Relaxed structures: Sn4Ge7Si

Biaxial strain was applied to Sn4Ge7Si in the (0001) plane. Positive strain is tensile. Indices refer to the conventional cell of the ordered crystal (P3m1). The atoms and the rest of the lattice relaxed, so that the only stress is the imposed one.

Sn4Ge7Si (P3m1), relaxed in r2SCAN (our DFT code):
{"group": "P3m1", "cell": {"a": 4.186, "c": 20.936}, "sites": [["Ge", "1b", "1/3", "2/3", 0.3261], ["Ge", "1b", "1/3", "2/3", 0.5185], ["Ge", "1b", "1/3", "2/3", 0.9808], ["Ge", "1c", "2/3", "1/3", 0.153], ["Ge", "1c", "2/3", "1/3", 0.3625], ["Ge", "1c", "2/3", "1/3", 0.4815], ["Ge", "1c", "2/3", "1/3", 0.6677], ["Si", "1b", "1/3", "2/3", 0.6345], ["Sn", "1b", "1/3", "2/3", 0.1987], ["Sn", "1b", "1/3", "2/3", 0.8555], ["Sn", "1c", "2/3", "1/3", 0.0267], ["Sn", "1c", "2/3", "1/3", 0.7946]]}

Sn4Ge7Si (P3m1), relaxed in BLYP (VASP):
{"group": "P3m1", "cell": {"a": 4.354, "c": 21.717}, "sites": [["Ge", "1b", "1/3", "2/3", 0.3257], ["Ge", "1b", "1/3", "2/3", 0.519], ["Ge", "1b", "1/3", "2/3", 0.9807], ["Ge", "1c", "2/3", "1/3", 0.1529], ["Ge", "1c", "2/3", "1/3", 0.3625], ["Ge", "1c", "2/3", "1/3", 0.4819], ["Ge", "1c", "2/3", "1/3", 0.6682], ["Si", "1b", "1/3", "2/3", 0.6345], ["Sn", "1b", "1/3", "2/3", 0.198], ["Sn", "1b", "1/3", "2/3", 0.8549], ["Sn", "1c", "2/3", "1/3", 0.0263], ["Sn", "1c", "2/3", "1/3", 0.7954]]}

Sn4Ge7Si (P3m1), relaxed in HSE06 (our DFT code):
{"group": "P3m1", "cell": {"a": 4.195, "c": 20.891}, "sites": [["Ge", "1b", "1/3", "2/3", 0.3257], ["Ge", "1b", "1/3", "2/3", 0.5186], ["Ge", "1b", "1/3", "2/3", 0.9805], ["Ge", "1c", "2/3", "1/3", 0.1526], ["Ge", "1c", "2/3", "1/3", 0.3621], ["Ge", "1c", "2/3", "1/3", 0.4815], ["Ge", "1c", "2/3", "1/3", 0.6691], ["Si", "1b", "1/3", "2/3", 0.6352], ["Sn", "1b", "1/3", "2/3", 0.198], ["Sn", "1b", "1/3", "2/3", 0.8548], ["Sn", "1c", "2/3", "1/3", 0.0259], ["Sn", "1c", "2/3", "1/3", 0.796]]}

Sn4Ge7Si (P3m1), -1% biaxial strain in the (0001) plane, relaxed in r2SCAN (our DFT code):
{"group": "P3m1", "cell": {"a": 4.144, "c": 21.026}, "sites": [["Ge", "1b", "1/3", "2/3", 0.3261], ["Ge", "1b", "1/3", "2/3", 0.5185], ["Ge", "1b", "1/3", "2/3", 0.9806], ["Ge", "1c", "2/3", "1/3", 0.1528], ["Ge", "1c", "2/3", "1/3", 0.3629], ["Ge", "1c", "2/3", "1/3", 0.4813], ["Ge", "1c", "2/3", "1/3", 0.6674], ["Si", "1b", "1/3", "2/3", 0.6339], ["Sn", "1b", "1/3", "2/3", 0.1994], ["Sn", "1b", "1/3", "2/3", 0.8561], ["Sn", "1c", "2/3", "1/3", 0.0274], ["Sn", "1c", "2/3", "1/3", 0.7936]]}

Sn4Ge7Si (P3m1), -1% biaxial strain in the (0001) plane, relaxed in PBEsol (our DFT code):
{"group": "P3m1", "cell": {"a": 4.131, "c": 20.994}, "sites": [["Ge", "1b", "1/3", "2/3", 0.3264], ["Ge", "1b", "1/3", "2/3", 0.5185], ["Ge", "1b", "1/3", "2/3", 0.9805], ["Ge", "1c", "2/3", "1/3", 0.153], ["Ge", "1c", "2/3", "1/3", 0.3631], ["Ge", "1c", "2/3", "1/3", 0.4815], ["Ge", "1c", "2/3", "1/3", 0.6666], ["Si", "1b", "1/3", "2/3", 0.6338], ["Sn", "1b", "1/3", "2/3", 0.1999], ["Sn", "1b", "1/3", "2/3", 0.8561], ["Sn", "1c", "2/3", "1/3", 0.0278], ["Sn", "1c", "2/3", "1/3", 0.7928]]}

Sn4Ge7Si (P3m1), -1% biaxial strain in the (0001) plane, relaxed in BLYP (VASP):
{"group": "P3m1", "cell": {"a": 4.31, "c": 21.812}, "sites": [["Ge", "1b", "1/3", "2/3", 0.3255], ["Ge", "1b", "1/3", "2/3", 0.5191], ["Ge", "1b", "1/3", "2/3", 0.9807], ["Ge", "1c", "2/3", "1/3", 0.1527], ["Ge", "1c", "2/3", "1/3", 0.3626], ["Ge", "1c", "2/3", "1/3", 0.4814], ["Ge", "1c", "2/3", "1/3", 0.6682], ["Si", "1b", "1/3", "2/3", 0.634], ["Sn", "1b", "1/3", "2/3", 0.1984], ["Sn", "1b", "1/3", "2/3", 0.8556], ["Sn", "1c", "2/3", "1/3", 0.0269], ["Sn", "1c", "2/3", "1/3", 0.7948]]}

Sn4Ge7Si (P3m1), -1% biaxial strain in the (0001) plane, relaxed in HSE06 (our DFT code):
{"group": "P3m1", "cell": {"a": 4.153, "c": 20.973}, "sites": [["Ge", "1b", "1/3", "2/3", 0.3257], ["Ge", "1b", "1/3", "2/3", 0.5187], ["Ge", "1b", "1/3", "2/3", 0.9803], ["Ge", "1c", "2/3", "1/3", 0.1525], ["Ge", "1c", "2/3", "1/3", 0.3626], ["Ge", "1c", "2/3", "1/3", 0.4814], ["Ge", "1c", "2/3", "1/3", 0.6686], ["Si", "1b", "1/3", "2/3", 0.6346], ["Sn", "1b", "1/3", "2/3", 0.1988], ["Sn", "1b", "1/3", "2/3", 0.8554], ["Sn", "1c", "2/3", "1/3", 0.0266], ["Sn", "1c", "2/3", "1/3", 0.7949]]}

Sn4Ge7Si (P3m1), -2% biaxial strain in the (0001) plane, relaxed in r2SCAN (our DFT code):
{"group": "P3m1", "cell": {"a": 4.103, "c": 21.121}, "sites": [["Ge", "1b", "1/3", "2/3", 0.326], ["Ge", "1b", "1/3", "2/3", 0.5186], ["Ge", "1b", "1/3", "2/3", 0.9804], ["Ge", "1c", "2/3", "1/3", 0.1527], ["Ge", "1c", "2/3", "1/3", 0.3634], ["Ge", "1c", "2/3", "1/3", 0.481], ["Ge", "1c", "2/3", "1/3", 0.6672], ["Si", "1b", "1/3", "2/3", 0.6333], ["Sn", "1b", "1/3", "2/3", 0.2], ["Sn", "1b", "1/3", "2/3", 0.8566], ["Sn", "1c", "2/3", "1/3", 0.0281], ["Sn", "1c", "2/3", "1/3", 0.7928]]}

Sn4Ge7Si (P3m1), -2% biaxial strain in the (0001) plane, relaxed in PBEsol (our DFT code):
{"group": "P3m1", "cell": {"a": 4.089, "c": 21.107}, "sites": [["Ge", "1b", "1/3", "2/3", 0.3263], ["Ge", "1b", "1/3", "2/3", 0.5187], ["Ge", "1b", "1/3", "2/3", 0.9801], ["Ge", "1c", "2/3", "1/3", 0.1526], ["Ge", "1c", "2/3", "1/3", 0.3636], ["Ge", "1c", "2/3", "1/3", 0.4813], ["Ge", "1c", "2/3", "1/3", 0.6667], ["Si", "1b", "1/3", "2/3", 0.6333], ["Sn", "1b", "1/3", "2/3", 0.2007], ["Sn", "1b", "1/3", "2/3", 0.8565], ["Sn", "1c", "2/3", "1/3", 0.0282], ["Sn", "1c", "2/3", "1/3", 0.7921]]}

Sn4Ge7Si (P3m1), -2% biaxial strain in the (0001) plane, relaxed in BLYP (VASP):
{"group": "P3m1", "cell": {"a": 4.266, "c": 21.888}, "sites": [["Ge", "1b", "1/3", "2/3", 0.3255], ["Ge", "1b", "1/3", "2/3", 0.5192], ["Ge", "1b", "1/3", "2/3", 0.9805], ["Ge", "1c", "2/3", "1/3", 0.1527], ["Ge", "1c", "2/3", "1/3", 0.3629], ["Ge", "1c", "2/3", "1/3", 0.4812], ["Ge", "1c", "2/3", "1/3", 0.6679], ["Si", "1b", "1/3", "2/3", 0.6335], ["Sn", "1b", "1/3", "2/3", 0.1991], ["Sn", "1b", "1/3", "2/3", 0.856], ["Sn", "1c", "2/3", "1/3", 0.0274], ["Sn", "1c", "2/3", "1/3", 0.794]]}

Sn4Ge7Si (P3m1), -2% biaxial strain in the (0001) plane, relaxed in HSE06 (our DFT code):
{"group": "P3m1", "cell": {"a": 4.111, "c": 21.078}, "sites": [["Ge", "1b", "1/3", "2/3", 0.3256], ["Ge", "1b", "1/3", "2/3", 0.5188], ["Ge", "1b", "1/3", "2/3", 0.9802], ["Ge", "1c", "2/3", "1/3", 0.1524], ["Ge", "1c", "2/3", "1/3", 0.3632], ["Ge", "1c", "2/3", "1/3", 0.4812], ["Ge", "1c", "2/3", "1/3", 0.668], ["Si", "1b", "1/3", "2/3", 0.6339], ["Sn", "1b", "1/3", "2/3", 0.1995], ["Sn", "1b", "1/3", "2/3", 0.8561], ["Sn", "1c", "2/3", "1/3", 0.0274], ["Sn", "1c", "2/3", "1/3", 0.7937]]}

Sn4Ge7Si (P3m1), -3% biaxial strain in the (0001) plane, relaxed in r2SCAN (our DFT code):
{"group": "P3m1", "cell": {"a": 4.061, "c": 21.214}, "sites": [["Ge", "1b", "1/3", "2/3", 0.3258], ["Ge", "1b", "1/3", "2/3", 0.5187], ["Ge", "1b", "1/3", "2/3", 0.98], ["Ge", "1c", "2/3", "1/3", 0.1524], ["Ge", "1c", "2/3", "1/3", 0.3638], ["Ge", "1c", "2/3", "1/3", 0.4807], ["Ge", "1c", "2/3", "1/3", 0.6673], ["Si", "1b", "1/3", "2/3", 0.6328], ["Sn", "1b", "1/3", "2/3", 0.2006], ["Sn", "1b", "1/3", "2/3", 0.8571], ["Sn", "1c", "2/3", "1/3", 0.0286], ["Sn", "1c", "2/3", "1/3", 0.7921]]}

Sn4Ge7Si (P3m1), -3% biaxial strain in the (0001) plane, relaxed in PBEsol (our DFT code):
{"group": "P3m1", "cell": {"a": 4.047, "c": 21.217}, "sites": [["Ge", "1b", "1/3", "2/3", 0.3263], ["Ge", "1b", "1/3", "2/3", 0.5188], ["Ge", "1b", "1/3", "2/3", 0.9796], ["Ge", "1c", "2/3", "1/3", 0.1522], ["Ge", "1c", "2/3", "1/3", 0.3642], ["Ge", "1c", "2/3", "1/3", 0.481], ["Ge", "1c", "2/3", "1/3", 0.6668], ["Si", "1b", "1/3", "2/3", 0.6327], ["Sn", "1b", "1/3", "2/3", 0.2015], ["Sn", "1b", "1/3", "2/3", 0.8567], ["Sn", "1c", "2/3", "1/3", 0.0287], ["Sn", "1c", "2/3", "1/3", 0.7914]]}

Sn4Ge7Si (P3m1), -3% biaxial strain in the (0001) plane, relaxed in BLYP (VASP):
{"group": "P3m1", "cell": {"a": 4.223, "c": 21.962}, "sites": [["Ge", "1b", "1/3", "2/3", 0.3256], ["Ge", "1b", "1/3", "2/3", 0.5193], ["Ge", "1b", "1/3", "2/3", 0.9802], ["Ge", "1c", "2/3", "1/3", 0.1525], ["Ge", "1c", "2/3", "1/3", 0.3633], ["Ge", "1c", "2/3", "1/3", 0.481], ["Ge", "1c", "2/3", "1/3", 0.6677], ["Si", "1b", "1/3", "2/3", 0.6332], ["Sn", "1b", "1/3", "2/3", 0.1997], ["Sn", "1b", "1/3", "2/3", 0.8563], ["Sn", "1c", "2/3", "1/3", 0.0279], ["Sn", "1c", "2/3", "1/3", 0.7933]]}

Sn4Ge7Si (P3m1), -3% biaxial strain in the (0001) plane, relaxed in HSE06 (our DFT code):
{"group": "P3m1", "cell": {"a": 4.069, "c": 21.188}, "sites": [["Ge", "1b", "1/3", "2/3", 0.3256], ["Ge", "1b", "1/3", "2/3", 0.5189], ["Ge", "1b", "1/3", "2/3", 0.98], ["Ge", "1c", "2/3", "1/3", 0.1523], ["Ge", "1c", "2/3", "1/3", 0.3636], ["Ge", "1c", "2/3", "1/3", 0.4809], ["Ge", "1c", "2/3", "1/3", 0.6676], ["Si", "1b", "1/3", "2/3", 0.6332], ["Sn", "1b", "1/3", "2/3", 0.2003], ["Sn", "1b", "1/3", "2/3", 0.8568], ["Sn", "1c", "2/3", "1/3", 0.0283], ["Sn", "1c", "2/3", "1/3", 0.7925]]}

Sn4Ge7Si (P3m1), -3% biaxial strain in the (0001) plane, other dimensions held, relaxed in r2SCAN (our DFT code):
{"group": "P3m1", "cell": {"a": 4.061, "c": 20.939}, "sites": [["Ge", "1b", "1/3", "2/3", 0.3262], ["Ge", "1b", "1/3", "2/3", 0.5185], ["Ge", "1b", "1/3", "2/3", 0.9802], ["Ge", "1c", "2/3", "1/3", 0.1527], ["Ge", "1c", "2/3", "1/3", 0.3636], ["Ge", "1c", "2/3", "1/3", 0.4811], ["Ge", "1c", "2/3", "1/3", 0.6668], ["Si", "1b", "1/3", "2/3", 0.6332], ["Sn", "1b", "1/3", "2/3", 0.2005], ["Sn", "1b", "1/3", "2/3", 0.8567], ["Sn", "1c", "2/3", "1/3", 0.0283], ["Sn", "1c", "2/3", "1/3", 0.7922]]}

Sn4Ge7Si (P3m1), -3% biaxial strain in the (0001) plane, other dimensions held, relaxed in PBEsol (our DFT code):
{"group": "P3m1", "cell": {"a": 4.047, "c": 20.901}, "sites": [["Ge", "1b", "1/3", "2/3", 0.3266], ["Ge", "1b", "1/3", "2/3", 0.5186], ["Ge", "1b", "1/3", "2/3", 0.9799], ["Ge", "1c", "2/3", "1/3", 0.1526], ["Ge", "1c", "2/3", "1/3", 0.3639], ["Ge", "1c", "2/3", "1/3", 0.4814], ["Ge", "1c", "2/3", "1/3", 0.6663], ["Si", "1b", "1/3", "2/3", 0.6332], ["Sn", "1b", "1/3", "2/3", 0.2011], ["Sn", "1b", "1/3", "2/3", 0.8565], ["Sn", "1c", "2/3", "1/3", 0.0285], ["Sn", "1c", "2/3", "1/3", 0.7914]]}

Sn4Ge7Si (P3m1), -3% biaxial strain in the (0001) plane, other dimensions held, relaxed in BLYP (VASP):
{"group": "P3m1", "cell": {"a": 4.223, "c": 21.72}, "sites": [["Ge", "1b", "1/3", "2/3", 0.3256], ["Ge", "1b", "1/3", "2/3", 0.5191], ["Ge", "1b", "1/3", "2/3", 0.9804], ["Ge", "1c", "2/3", "1/3", 0.1526], ["Ge", "1c", "2/3", "1/3", 0.363], ["Ge", "1c", "2/3", "1/3", 0.4811], ["Ge", "1c", "2/3", "1/3", 0.6676], ["Si", "1b", "1/3", "2/3", 0.6335], ["Sn", "1b", "1/3", "2/3", 0.1995], ["Sn", "1b", "1/3", "2/3", 0.8562], ["Sn", "1c", "2/3", "1/3", 0.0277], ["Sn", "1c", "2/3", "1/3", 0.7935]]}

Sn4Ge7Si (P3m1), -3% biaxial strain in the (0001) plane, other dimensions held, relaxed in HSE06 (our DFT code):
{"group": "P3m1", "cell": {"a": 4.069, "c": 20.894}, "sites": [["Ge", "1b", "1/3", "2/3", 0.3259], ["Ge", "1b", "1/3", "2/3", 0.5187], ["Ge", "1b", "1/3", "2/3", 0.9801], ["Ge", "1c", "2/3", "1/3", 0.1525], ["Ge", "1c", "2/3", "1/3", 0.3634], ["Ge", "1c", "2/3", "1/3", 0.4813], ["Ge", "1c", "2/3", "1/3", 0.6674], ["Si", "1b", "1/3", "2/3", 0.6337], ["Sn", "1b", "1/3", "2/3", 0.2], ["Sn", "1b", "1/3", "2/3", 0.8564], ["Sn", "1c", "2/3", "1/3", 0.0279], ["Sn", "1c", "2/3", "1/3", 0.7928]]}
